Hexagonal La2PtRhP2 from first principles

This crystal was modelled from La2PtPdP2 (P-6m2) by replacing Pd by Rh.

r2SCAN: meta-GGA DFT (our DFT code), gave the structure
PBEsol: plane-wave DFT (our DFT code), relaxed for itself

Computing times, on virtual CPUs of a shared AMD EPYC server
Method | k-points | One run
r2SCAN (our DFT code) | 10×10×5 | 44 s on 1 CPU
PBEsol (our DFT code) | 10×10×5 | 32 s on 1 CPU
rMS-RPBEl (VASP) | 10×10×5 | not given
MS2 (VASP) | 10×10×5 | not given
HSE06 (our DFT code) | 8×8×4 | 56 s on 4 CPUs
One run is the wall time to compute the 6-atom cell from scratch, at fixed geometry with those k-points, plus any analysis of its bands, orbitals and charges, which differs between methods.

The formation energy's elemental references include orthorhombic P. The plasma energy is the unscreened one, from the bands' slopes on the Fermi surface, which was sampled on a fine grid of its own, and not on the k-mesh. It is not the plasmon's energy, which is shifted by transitions between bands. Among metals that have been measured, Drude fits to optical data mostly come within 10% of such values for simple and noble metals. They are up to about 40% lower for transition metals and their compounds, and lower still for strongly correlated ones. The mean over directions is a root mean square, and can be far from the value in any one direction: here the values in the basal plane and along c differ by a factor of up to 5.6. In so anisotropic a metal, the value for the direction that conducts least is rough, and can be off twofold or more. Spin-orbit coupling can matter with Pt: in tests on metals with 5d elements, it lowered the plasma energy by 5% typically and 17% at most. The resistivity is only the part that phonons cause in a perfect, ordered crystal, by the Boltzmann equation with harmonic phonons and no thermal expansion. In tests, half of 74 compounds measured 1.1 to 2 times r2SCAN's value, or 1.2 to 2.1 times PBEsol's, in part from their defects. A quarter measured more, carbides often several times as much, and a few about a third less than was computed. Spin-orbit coupling is left out, and can matter with Pt: in tests with Ta, W, Re, Ir and Pt, leaving it out put the resistivity 4 to 36% low. The mean over directions is the inverse of the mean conductivity, and is near a polycrystal's value.

Property | r2SCAN | PBEsol
Formation energy (eV/atom) | −1.478 | −1.351
Volume per atom (Å³) | 20.92 | 20.27
Resistivity from phonons at 300 K (mean over directions), in μΩ cm | 34.3 | 35.2
Drude plasma energy (mean over directions), in eV | 3.39 | 3.31

It has no band gap in r2SCAN. It has none in HSE06 either.

At 0 K, r2SCAN finds no imaginary vibration in a supercell of 192 atoms.

The crystal is hexagonal (P-6m2). Its primitive cell in POSCAR format:
La2PtRhP2
1.0
4.1724 0 0
-2.0862 3.6134 0
0 0 8.3269
P Rh La Pt
2 1 2 1
Direct
0.3333 0.6667 0.5
0.6667 0.3333 0
0.3333 0.6667 0
0 0 0.2435
0 0 0.7565
0.6667 0.3333 0.5